Crystal record: RbNaTa4O12 (F-43m)

This crystal was modelled from KOs2O6 (Fd-3m) by replacing K by Rb, then replacing Os by Ta, then replacing 50% of the Rb by Na in an ordered pattern.

How was it computed?
PBEsol: plane-wave DFT (Quantum ESPRESSO), gave the structure
MACE-MPA-0: machine-learned potential, relaxed for itself
PBE: plane-wave DFT (VASP), relaxed for itself

Computing times, on virtual CPUs of a shared server
Method | k-points | One run
PBEsol (Quantum ESPRESSO) | 6×6×6 | 2.2 min on 8 CPUs
PBE (VASP) | 6×6×6 | not given
r2SCAN (VASP) | 6×6×6 | not given
MACE-MPA-0 | n/a | under 1 s on 1 CPU
One run is the wall time to compute the 18-atom cell from scratch, at fixed geometry with those k-points, plus any analysis of its bands, orbitals and charges, which differs between methods.

A machine-learned potential finds that this structure, once disturbed, distorts and gains at least 23 meV per atom. The density of states is a broadened average over interpolated bands, and can be 20% or more from the value at the Fermi level itself. The orbitals' densities at the program's own Fermi level add up to more than the PBEsol density of states. Two such values in three are over 10% too low, and some by half. A review of the runs doubts the density of states, as the average over energy may be centred away from the program's own Fermi level.

What does the calculation predict?
Method | Formation energy (eV/atom) | Volume per atom (Å³) | Density of states within 0.4 eV of E_F (states/eV per atom)
PBEsol | −2.485 | 15.93 | 0.55
MACE-MPA-0 | −2.638 | 16.59 | n/a
PBE | −2.459 | 16.39 | 0.55

It has no band gap in PBEsol, and the states at the Fermi level are mainly O p.

What is known of its stability?
At 0 K, MACE-MPA-0 finds it unstable, with imaginary vibration at the zone centre (down to 39i cm⁻¹).

Where are the atoms?
The crystal is cubic (F-43m). Its primitive cell in POSCAR format:
RbNaTa4O12
1.0
-3.701 -3.701 5.2341
-3.701 3.701 5.2341
-7.4021 0 0
O Na Rb Ta
12 1 1 4
Direct
0.561 0.939 0.561
0.3098 0.6902 0.3098
0.561 0.561 0.939
0.939 0.561 0.561
0.561 0.939 0.939
0.939 0.939 0.561
0.939 0.561 0.939
0.6902 0.3098 0.3098
0.3098 0.6902 0.6902
0.6902 0.3098 0.6902
0.3098 0.3098 0.6902
0.6902 0.6902 0.3098
0 0 0
0.25 0.25 0.25
0.1252 0.6249 0.6249
0.6249 0.6249 0.6249
0.6249 0.1252 0.6249
0.6249 0.6249 0.1252